Relaxed structures: CdTe

One point defect at a time was put into CdTe: Te vacancy; Cd-on-Te antisite; H interstitial. The perfect cell has 36 atoms. Its lattice was held, and the atoms relaxed.

A neutral Te vacancy in CdTe (P63mc), 36-atom cell, relaxed in r2SCAN (VASP):
35
Lattice="0 8.029 7.6024 -6.9533 4.0145 -7.6024 -6.9533 -4.0145 7.6024" pbc="T T T"
Te -9.304 2.575 -4.82
Te -4.603 2.575 -4.82
Te -6.953 9.35 -1.314
Te -6.953 1.362 -0.955
Te -9.277 5.362 -0.928
Te -4.629 5.362 -0.928
Te -11.799 1.464 -0.806
Te -2.107 1.464 -0.806
Cd -9.342 2.619 -0.06
Cd -4.564 2.619 -0.06
Cd -6.953 6.844 -0.078
Te -9.255 2.753 2.805
Te -4.651 2.753 2.805
Te -11.695 6.675 2.848
Te -6.953 6.707 2.772
Te -2.211 6.675 2.848
Te -6.953 -1.288 2.851
Cd -6.953 1.395 3.823
Cd -9.322 5.464 3.77
Cd -4.584 5.464 3.77
Cd -6.953 9.359 3.817
Cd -11.12 1.045 3.949
Cd -2.787 1.045 3.949
Te -9.291 5.428 6.614
Te -4.615 5.428 6.614
Te -6.953 1.38 6.652
Cd -11.686 6.725 7.456
Cd -2.221 6.725 7.456
Cd -9.248 2.761 7.607
Cd -4.659 2.761 7.607
Cd -6.953 6.705 7.605
Cd -6.953 -1.01 8.445
Cd -6.953 0.658 10.741
Cd -9.183 5.312 11.522
Cd -4.723 5.312 11.522

A neutral Te vacancy in CdTe (P63mc), 36-atom cell, relaxed in PBEsol (GPAW):
35
Lattice="0 7.9138 7.4934 -6.8535 3.9569 -7.4934 -6.8535 -3.9569 7.4934" pbc="T T T"
Te -9.175 2.529 -4.76
Te -4.532 2.529 -4.76
Te -6.853 9.217 -1.319
Te -6.853 1.342 -0.946
Te -9.147 5.284 -0.915
Te -4.56 5.284 -0.915
Te -11.649 1.45 -0.782
Te -2.058 1.45 -0.782
Cd -9.209 2.581 -0.062
Cd -4.497 2.581 -0.062
Cd -6.853 6.74 -0.09
Te -6.853 6.611 2.723
Te -6.853 -1.269 2.809
Te -9.114 2.717 2.761
Te -4.593 2.717 2.761
Te -11.537 6.578 2.816
Te -2.17 6.578 2.816
Cd -9.186 5.385 3.71
Cd -4.521 5.385 3.71
Cd -6.853 1.37 3.778
Cd -6.853 9.226 3.756
Cd -10.982 1.043 3.876
Cd -2.725 1.043 3.876
Te -9.157 5.346 6.516
Te -4.55 5.346 6.516
Te -6.853 1.341 6.574
Cd -11.515 6.629 7.346
Cd -2.192 6.629 7.346
Cd -9.115 2.72 7.502
Cd -4.592 2.72 7.502
Cd -6.853 6.61 7.494
Cd -6.853 -1.001 8.348
Cd -6.853 0.654 10.622
Cd -9.051 5.241 11.365
Cd -4.656 5.241 11.365

A neutral Cd-on-Te antisite in CdTe (P63mc), 36-atom cell, spin-polarized, relaxed in r2SCAN (VASP):
{"group": "R3m", "cell": {"a": 13.907, "c": 22.807}, "sites": [["Cd", "3a", 0, 0, 0.0088], ["Cd", "3a", 0, 0, 0.2254], ["Cd", "3a", 0, 0, 0.555], ["Cd", "3a", 0, 0, 0.8866], ["Cd", "9b", 0.2193, 0.1097, 0.0598], ["Cd", "9b", 0.2213, 0.4426, 0.3861], ["Cd", "9b", 0.2216, 0.4433, 0.056], ["Cd", "18c", 0.0026, 0.3339, 0.5555], ["Te", "3a", 0, 0, 0.3495], ["Te", "3a", 0, 0, 0.6795], ["Te", "9b", 0.2217, 0.4434, 0.5107], ["Te", "9b", 0.2218, 0.1109, 0.1835], ["Te", "9b", 0.2219, 0.4437, 0.1808], ["Te", "18c", 0.0037, 0.3368, 0.6803]]}

A neutral Cd-on-Te antisite in CdTe (P63mc), 36-atom cell, spin-polarized, relaxed in PBEsol (GPAW) (doubtful):
{"group": "R3m", "cell": {"a": 13.707, "c": 22.48}, "sites": [["Cd", "3a", 0, 0, 0.0087], ["Cd", "3a", 0, 0, 0.2239], ["Cd", "3a", 0, 0, 0.5573], ["Cd", "3a", 0, 0, 0.8822], ["Cd", "9b", 0.2215, 0.1108, 0.0558], ["Cd", "9b", 0.2215, 0.4431, 0.3886], ["Cd", "9b", 0.2219, 0.1109, 0.39], ["Cd", "18c", 0.0003, 0.3325, 0.2226], ["Te", "3a", 0, 0, 0.3481], ["Te", "3a", 0, 0, 0.6819], ["Te", "9b", 0.221, 0.1105, 0.1803], ["Te", "9b", 0.2211, 0.4421, 0.5135], ["Te", "9b", 0.2217, 0.1108, 0.5146], ["Te", "18c", 0.0008, 0.3321, 0.014]]}

A neutral H interstitial in CdTe (P63mc), 36-atom cell, relaxed in r2SCAN (VASP):
37
Lattice="0 8.029 7.6024 -6.9533 4.0145 -7.6024 -6.9533 -4.0145 7.6024" pbc="T T T"
Te -9.36 2.687 -4.754
Te -7.015 6.675 -4.734
Te -11.64 1.356 -0.978
Te -7.033 1.292 -0.867
Te -2.366 1.308 -0.914
Te -9.321 5.335 -0.927
Te -4.686 5.327 -0.914
Te -6.976 9.354 -0.909
Cd -4.695 2.642 0.006
Cd -9.34 2.663 0.033
Cd -7.007 6.67 0.012
Te -11.154 -1.087 2.689
Te -6.989 6.608 2.848
Te -6.969 -1.345 2.864
Te -9.285 2.666 2.864
Te -4.676 2.653 2.852
Te -2.363 6.646 2.868
Te -11.633 6.666 2.879
H -5.739 10.068 3.212
Cd -6.98 1.322 3.834
Cd -2.377 1.328 3.844
Cd -9.307 5.319 3.789
Cd -4.674 5.306 3.844
Cd -11.629 1.465 3.876
Cd -7.268 9.186 3.932
Te -9.281 5.3 6.625
Te -6.996 1.313 6.673
Te -4.676 5.318 6.675
Cd -11.577 6.698 7.469
Cd -7 -1.358 7.624
Cd -9.311 2.646 7.624
Cd -4.685 2.648 7.64
Cd -6.999 6.637 7.636
Cd -2.363 6.655 7.615
Cd -6.992 1.316 11.447
Cd -4.682 5.338 11.391
Cd -9.181 5.255 11.479

A neutral H interstitial in CdTe (P63mc), 36-atom cell, relaxed in PBEsol (GPAW):
37
Lattice="0 7.9138 7.4934 -6.8535 3.9569 -7.4934 -6.8535 -3.9569 7.4934" pbc="T T T"
Te -9.226 2.651 -4.685
Te -6.917 6.582 -4.665
Te -11.475 1.34 -0.965
Te -6.934 1.272 -0.858
Te -2.333 1.288 -0.896
Te -4.62 5.25 -0.896
Te -9.187 5.258 -0.91
Te -6.873 9.221 -0.893
Cd -9.208 2.623 0.031
Cd -4.631 2.602 0.005
Cd -6.907 6.576 0.013
Te -10.966 -1.056 2.641
Te -6.874 -1.325 2.821
Te -9.153 2.623 2.821
Te -4.612 2.613 2.811
Te -6.886 6.513 2.809
Te -2.328 6.546 2.829
Te -11.464 6.571 2.838
H -5.659 9.922 3.138
Cd -9.174 5.241 3.732
Cd -6.883 1.302 3.78
Cd -2.344 1.311 3.792
Cd -11.467 1.443 3.824
Cd -4.606 5.229 3.792
Cd -7.166 9.052 3.875
Te -9.146 5.22 6.528
Te -6.896 1.294 6.578
Te -4.609 5.242 6.583
Cd -11.405 6.605 7.361
Cd -6.901 -1.338 7.517
Cd -9.178 2.606 7.517
Cd -4.618 2.61 7.532
Cd -6.901 6.541 7.525
Cd -2.327 6.558 7.507
Cd -4.617 5.262 11.226
Cd -6.888 1.299 11.287
Cd -9.053 5.175 11.318
